ScAlBi2O6 (Cm)

ScAlBi2O6 was derived from ScBiO3 (C2/m) by replacing 50% of the Sc by Al in an ordered pattern.

We optimised the atoms and lattice with plane-wave r2SCAN in our DFT code, keeping the symmetry. We then ran the hybrid HSE06 (our DFT code) on the result. For comparison we relaxed it with PBEsol (our DFT code).

Computing times, on virtual CPUs of a shared AMD EPYC server
Method | k-points | One run
r2SCAN (our DFT code) | 7×7×4 | 84 s on 1 CPU
PBEsol (our DFT code) | 7×7×4 | 51 s on 1 CPU
r2SCAN+D3(BJ) (our DFT code) | 7×7×4 | 48 s on 1 CPU
MN15-L (VASP) | 7×7×4 | not given
HSE06 (our DFT code) | 4×4×2 | 52 s on 1 CPU
sX-LDA (VASP) | 4×4×2 | not given
One run is the wall time to compute the 10-atom cell from scratch, at fixed geometry with those k-points, plus any analysis of its bands, orbitals and charges, which differs between methods.

A machine-learned potential finds that this structure, once disturbed, distorts and gains at least 11 meV per atom. Spin-orbit coupling is left out of the properties listed below, though the crystal holds Bi.

Monoclinic, Cm (No. 8), with a = 10.288 Å, b = 3.961 Å, c = 6.554 Å, β = 98.4°
O 2a (0.8263, 0, 0.003), 2a (0.1528, 0, 0.976), 2a (0.6758, 0, 0.645), 2a (0.3228, 0, 0.380), 2a (0.5749, 0, 0.182), 2a (0.4529, 0, 0.815)
Al 2a (0.6352, 0, 0.917)
Sc 2a (0.3600, 0, 0.079)
Bi 2a (0.8819, 0, 0.663), 2a (0.1176, 0, 0.341)

Property | Method and value
Band gap (eV) | r2SCAN gives 2.76, HSE06 gives 3.36, PBEsol gives 2.21
Formation energy (eV/atom) | r2SCAN gives −2.361, PBEsol gives −2.244
Volume per atom (Å³) | r2SCAN gives 13.21, PBEsol gives 13.08
Mean static permittivity | r2SCAN gives 23.0, PBEsol gives 24.3
Harmonic-mean electron mass (m_e) | r2SCAN gives 0.853, PBEsol gives 0.920

In r2SCAN the gap is indirect; the valence edge is mainly O p and Bi s; the conduction edge is mainly Bi p and O p.

At 0 K, r2SCAN finds no imaginary vibration at the zone centre, though PBEsol finds it unstable against strain.